Relaxed structures: HfZrN2

The amount of C in HfZrN2 was varied, by putting it in place of one N atom in cells of 36, 16 and 8 atoms. In each cell the atoms and the lattice relaxed.

C substituting for N in HfZrN2 (P-6m2), 5.56% C, relaxed in PBE (VASP):
{"group": "R3m", "cell": {"a": 9.527, "c": 16.429}, "sites": [["C", "3a", 0, 0, 0.9989], ["Hf", "9b", 0.1105, 0.5553, 0.5843], ["Hf", "9b", 0.1109, 0.2219, 0.5836], ["Hf", "9b", 0.1111, 0.5555, 0.9166], ["N", "3a", 0, 0, 0.1692], ["N", "3a", 0, 0, 0.3323], ["N", "3a", 0, 0, 0.5014], ["N", "3a", 0, 0, 0.665], ["N", "3a", 0, 0, 0.8333], ["N", "18c", 0, 0.3317, 0.5014], ["N", "18c", 0.0001, 0.3349, 0.9986], ["Zr", "9b", 0.2218, 0.1109, 0.4165], ["Zr", "9b", 0.222, 0.4439, 0.7491], ["Zr", "9b", 0.2222, 0.4444, 0.4167]]}

C substituting for N in HfZrN2 (P-6m2), 12.5% C, relaxed in PBE (VASP):
16
Lattice="-3.184 0.0011 -5.4795 3.184 0.0011 -5.4795 3.184 -5.5137 0.0011" pbc="T T T"
N 1.573 -2.754 -8.196
N 0 -0.012 -8.179
Hf 1.595 -4.593 -6.833
Hf 4.773 -4.593 -6.833
Hf 0 -1.834 -6.848
Hf 3.184 -1.838 -6.83
N 3.184 -5.511 -5.501
N 1.593 -2.756 -5.502
Zr 0 -3.675 -4.129
Zr 3.184 -3.678 -4.109
Zr -1.59 -0.918 -4.126
Zr 1.59 -0.918 -4.126
N 3.184 -5.502 -2.736
N 1.611 -2.755 -2.717
N 1.591 -2.758 -0.023
C 0 0 -0.017

C substituting for N in HfZrN2 (P-6m2), 25% C, relaxed in PBE (VASP):
8
Lattice="3.1946 0 0 -1.5973 2.7666 0 0 0 11.0001" pbc="T T T"
Zr 0 1.844 1.344
N 0 0 2.818
Hf 1.597 0.922 4.128
N 0 0 5.48
Zr 0 1.844 6.873
N 0 0 8.226
Hf 1.597 0.922 9.649
C 0 0 10.982
